Computed properties of SrAg2In5 (Immm)

The starting structure is a calculated one from the Alexandria database (agm003475993).

How was it computed?
Our DFT code relaxed the cell in r2SCAN, with our DFT code's soft PAW datasets, plane waves to 500 eV, Gaussian smearing of 0.1 eV. A copy was also relaxed with PBEsol (our DFT code) and the machine-learned potential PET-MAD-S 1.6.

Computing times, on virtual CPUs of a shared AMD EPYC server
Method | k-points | One run
r2SCAN (our DFT code) | 9×9×9 | 83 s on 2 CPUs
r2SCAN (VASP) | 9×9×9 | not given
PBEsol (our DFT code) | 9×9×9 | 1.8 min on 1 CPU
r2SCAN (our DFT code, second run) | 9×9×9 | 50 s on 2 CPUs
HSE06 (our DFT code) | 9×9×9 | 50 s on 16 CPUs
PET-MAD-S 1.6 | n/a | under 1 s on 1 CPU
One run is the wall time to compute the 8-atom cell from scratch, at fixed geometry with those k-points, plus any analysis of its bands, orbitals and charges, which differs between methods.

The density of states is a broadened average over interpolated bands, and can be 20% or more from the value at the Fermi level itself.

Where are the atoms?
The crystal is orthorhombic (Immm). Its primitive cell in extended XYZ format, in Å:
8
Lattice="-2.233 4.082 5.5238 2.233 -4.082 5.5238 2.233 4.082 -5.5238" pbc="T T T"
Sr 0 0 0
Ag 2.233 0 2.695
Ag 0 4.082 2.829
In 0 4.082 0
In 0 1.557 3.912
In 2.233 2.525 1.612
In 2.233 2.525 -1.612
In 0 1.557 7.135

What does the calculation predict?
Property | Method and value
Formation energy (eV/atom) | r2SCAN gives −0.264, PBEsol gives −0.226, PET-MAD-S 1.6 gives −0.272
Volume per atom (Å³) | r2SCAN gives 25.18, PBEsol gives 24.50, PET-MAD-S 1.6 gives 25.18
Bulk modulus (GPa) | PBEsol gives 53, PET-MAD-S 1.6 gives 57
Density of states at E_F (states/eV per atom) | r2SCAN gives 0.30, PBEsol gives 0.32
Shear modulus (GPa) | PBEsol gives 21, PET-MAD-S 1.6 gives 15
Debye temperature from elasticity (K) | PBEsol gives 194, PET-MAD-S 1.6 gives 164
Highest phonon at Γ (cm⁻¹) | PBEsol gives 164, PET-MAD-S 1.6 gives 164

It has no band gap in r2SCAN. It has none in HSE06 either.

What is known of its stability?
At 0 K, PBEsol finds no imaginary vibration at the zone centre.